Relaxed structures: Sc6GeTe4S

In Sc6GeTe4S, every Ge atom was replaced by Si or Sn. Each began in the structure of Sc6GeTe4S, and the atoms and the lattice relaxed within its symmetry.

Sc6GeTe4S (C2/m), relaxed in r2SCAN+rVV10 (our DFT code):
{"group": "C2/m", "cell": {"a": 6.94, "b": 12.343, "c": 6.938, "beta": 110.04}, "sites": [["Ge", "2a", 0, 0, 0], ["S", "2d", 0, 0.5, 0.5], ["Sc", "4i", 0.243, 0, 0.7614], ["Sc", "8j", 0.2452, 0.3622, 0.7455], ["Te", "4g", 0, 0.3247, 0], ["Te", "4h", 0, 0.174, 0.5]]}

Sc6GeTe4S (C2/m), relaxed in OFR2 (VASP):
{"group": "C2/m", "cell": {"a": 6.895, "b": 12.296, "c": 6.893, "beta": 109.99}, "sites": [["Ge", "2a", 0, 0, 0], ["S", "2d", 0, 0.5, 0.5], ["Sc", "4i", 0.2455, 0, 0.759], ["Sc", "8j", 0.2448, 0.3622, 0.7452], ["Te", "4g", 0, 0.3239, 0], ["Te", "4h", 0, 0.1745, 0.5]]}

Sc6GeTe4S (C2/m), relaxed in LDA (CP2K):
{"group": "C2/m", "cell": {"a": 6.795, "b": 12.143, "c": 6.79, "beta": 109.89}, "sites": [["Ge", "2a", 0, 0, 0], ["S", "2d", 0, 0.5, 0.5], ["Sc", "4i", 0.2483, 0.5, 0.2449], ["Sc", "8j", 0.2427, 0.3622, 0.7433], ["Te", "4g", 0, 0.3228, 0], ["Te", "4h", 0, 0.174, 0.5]]}

Sc6SiTe4S (C2/m), relaxed in PBEsol (our DFT code):
{"group": "C2/m", "cell": {"a": 6.853, "b": 12.258, "c": 6.85, "beta": 110.22}, "sites": [["S", "2d", 0, 0.5, 0.5], ["Sc", "4i", 0.2426, 0, 0.7626], ["Sc", "8j", 0.2466, 0.3627, 0.7468], ["Si", "2a", 0, 0, 0], ["Te", "4g", 0, 0.3232, 0], ["Te", "4h", 0, 0.175, 0.5]]}

Sc6SiTe4S (C2/m), relaxed in r2SCAN+rVV10 (our DFT code):
{"group": "C2/m", "cell": {"a": 6.959, "b": 12.301, "c": 6.954, "beta": 110.39}, "sites": [["S", "2d", 0, 0.5, 0.5], ["Sc", "4i", 0.2343, 0, 0.768], ["Sc", "8j", 0.2498, 0.3624, 0.7494], ["Si", "2a", 0, 0, 0], ["Te", "4g", 0, 0.3256, 0], ["Te", "4h", 0, 0.1744, 0.5]]}

Sc6SiTe4S (C2/m), relaxed in OFR2 (VASP):
{"group": "C2/m", "cell": {"a": 6.913, "b": 12.261, "c": 6.909, "beta": 110.32}, "sites": [["S", "2d", 0, 0.5, 0.5], ["Sc", "4i", 0.2366, 0, 0.7661], ["Sc", "8j", 0.2491, 0.3624, 0.7489], ["Si", "2a", 0, 0, 0], ["Te", "4g", 0, 0.3249, 0], ["Te", "4h", 0, 0.175, 0.5]]}

Sc6SiTe4S (C2/m), relaxed in HSE06 (our DFT code):
{"group": "C2/m", "cell": {"a": 6.958, "b": 12.327, "c": 6.952, "beta": 110.51}, "sites": [["S", "2d", 0, 0.5, 0.5], ["Sc", "4i", 0.2322, 0, 0.7701], ["Sc", "8j", 0.2498, 0.1364, 0.2501], ["Si", "2a", 0, 0, 0], ["Te", "4g", 0, 0.3255, 0], ["Te", "4h", 0, 0.175, 0.5]]}

Sc6SiTe4S (C2/m), relaxed in LDA (CP2K):
{"group": "C2/m", "cell": {"a": 6.799, "b": 12.129, "c": 6.796, "beta": 110.19}, "sites": [["S", "2d", 0, 0.5, 0.5], ["Sc", "4i", 0.2432, 0, 0.7619], ["Sc", "8j", 0.2464, 0.3624, 0.7465], ["Si", "2a", 0, 0, 0], ["Te", "4g", 0, 0.3236, 0], ["Te", "4h", 0, 0.1746, 0.5]]}

Sc6SnTe4S (C2/m), relaxed in PBEsol (our DFT code):
{"group": "C2/m", "cell": {"a": 6.974, "b": 12.195, "c": 6.915, "beta": 109.15}, "sites": [["S", "2d", 0, 0.5, 0.5], ["Sc", "4i", 0.2235, 0.5, 0.253], ["Sc", "8j", 0.2261, 0.3553, 0.7286], ["Sn", "2a", 0, 0, 0], ["Te", "4g", 0, 0.3193, 0], ["Te", "4h", 0, 0.1666, 0.5]]}

Sc6SnTe4S (C2/m), relaxed in r2SCAN+rVV10 (our DFT code):
{"group": "C2/m", "cell": {"a": 7.026, "b": 12.335, "c": 6.997, "beta": 109.1}, "sites": [["S", "2d", 0, 0.5, 0.5], ["Sc", "4i", 0.2304, 0.5, 0.2538], ["Sc", "8j", 0.2288, 0.3564, 0.7314], ["Sn", "2a", 0, 0, 0], ["Te", "4g", 0, 0.3226, 0], ["Te", "4h", 0, 0.1685, 0.5]]}

Sc6SnTe4S (C2/m), relaxed in OFR2 (VASP):
{"group": "C2/m", "cell": {"a": 6.994, "b": 12.267, "c": 6.961, "beta": 109.14}, "sites": [["S", "2d", 0, 0.5, 0.5], ["Sc", "4i", 0.2286, 0.5, 0.2536], ["Sc", "8j", 0.2284, 0.3559, 0.7311], ["Sn", "2a", 0, 0, 0], ["Te", "4g", 0, 0.3215, 0], ["Te", "4h", 0, 0.1682, 0.5]]}

Sc6SnTe4S (C2/m), relaxed in HSE06 (our DFT code):
{"group": "C2/m", "cell": {"a": 7.017, "b": 12.389, "c": 6.977, "beta": 109.04}, "sites": [["S", "2d", 0, 0.5, 0.5], ["Sc", "4i", 0.2302, 0.5, 0.2525], ["Sc", "8j", 0.2267, 0.3582, 0.7297], ["Sn", "2a", 0, 0, 0], ["Te", "4g", 0, 0.3221, 0], ["Te", "4h", 0, 0.169, 0.5]]}

Sc6SnTe4S (C2/m), relaxed in LDA (CP2K):
{"group": "C2/m", "cell": {"a": 6.908, "b": 12.085, "c": 6.859, "beta": 109.2}, "sites": [["S", "2d", 0, 0.5, 0.5], ["Sc", "4i", 0.2242, 0.5, 0.2546], ["Sc", "8j", 0.2271, 0.3555, 0.7294], ["Sn", "2a", 0, 0, 0], ["Te", "4g", 0, 0.3202, 0], ["Te", "4h", 0, 0.167, 0.5]]}

Sc6SnTe4S (C2/m), held on the lattice of Sc6GeTe4S, relaxed in r2SCAN (our DFT code):
{"group": "C2/m", "cell": {"a": 6.975, "b": 12.387, "c": 6.974, "beta": 110.09}, "sites": [["S", "2d", 0, 0.5, 0.5], ["Sc", "4i", 0.2293, 0.5, 0.2541], ["Sc", "8j", 0.2288, 0.3556, 0.7315], ["Sn", "2a", 0, 0, 0], ["Te", "4g", 0, 0.3223, 0], ["Te", "4h", 0, 0.1682, 0.5]]}

Sc6SnTe4S (C2/m), held on the lattice of Sc6GeTe4S, relaxed in PBEsol (our DFT code):
{"group": "C2/m", "cell": {"a": 6.849, "b": 12.274, "c": 6.844, "beta": 109.93}, "sites": [["S", "2d", 0, 0.5, 0.5], ["Sc", "4i", 0.223, 0.5, 0.2529], ["Sc", "8j", 0.226, 0.3546, 0.7285], ["Sn", "2a", 0, 0, 0], ["Te", "4g", 0, 0.3187, 0], ["Te", "4h", 0, 0.1667, 0.5]]}

Sc6SnTe4S (C2/m), held on the lattice of Sc6GeTe4S, relaxed in r2SCAN+rVV10 (our DFT code):
{"group": "C2/m", "cell": {"a": 6.941, "b": 12.341, "c": 6.938, "beta": 110.05}, "sites": [["S", "2d", 0, 0.5, 0.5], ["Sc", "4i", 0.2287, 0.5, 0.2536], ["Sc", "8j", 0.2286, 0.3551, 0.7313], ["Sn", "2a", 0, 0, 0], ["Te", "4g", 0, 0.3216, 0], ["Te", "4h", 0, 0.168, 0.5]]}

Sc6SnTe4S (C2/m), held on the lattice of Sc6GeTe4S, relaxed in OFR2 (VASP):
{"group": "C2/m", "cell": {"a": 6.896, "b": 12.295, "c": 6.893, "beta": 109.99}, "sites": [["S", "2d", 0, 0.5, 0.5], ["Sc", "4i", 0.2272, 0.5, 0.2534], ["Sc", "8j", 0.2282, 0.3548, 0.7309], ["Sn", "2a", 0, 0, 0], ["Te", "4g", 0, 0.3206, 0], ["Te", "4h", 0, 0.1678, 0.5]]}

Sc6SnTe4S (C2/m), held on the lattice of Sc6GeTe4S, relaxed in HSE06 (our DFT code):
{"group": "C2/m", "cell": {"a": 6.931, "b": 12.389, "c": 6.929, "beta": 110.13}, "sites": [["S", "2d", 0, 0.5, 0.5], ["Sc", "4i", 0.228, 0.5, 0.2535], ["Sc", "8j", 0.227, 0.3563, 0.73], ["Sn", "2a", 0, 0, 0], ["Te", "4g", 0, 0.321, 0], ["Te", "4h", 0, 0.1684, 0.5]]}

Sc6SnTe4S (C2/m), held on the lattice of Sc6GeTe4S, relaxed in LDA (CP2K):
{"group": "C2/m", "cell": {"a": 6.795, "b": 12.143, "c": 6.79, "beta": 109.89}, "sites": [["S", "2d", 0, 0.5, 0.5], ["Sc", "4i", 0.2239, 0.5, 0.2541], ["Sc", "8j", 0.2271, 0.3548, 0.7292], ["Sn", "2a", 0, 0, 0], ["Te", "4g", 0, 0.3196, 0], ["Te", "4h", 0, 0.167, 0.5]]}
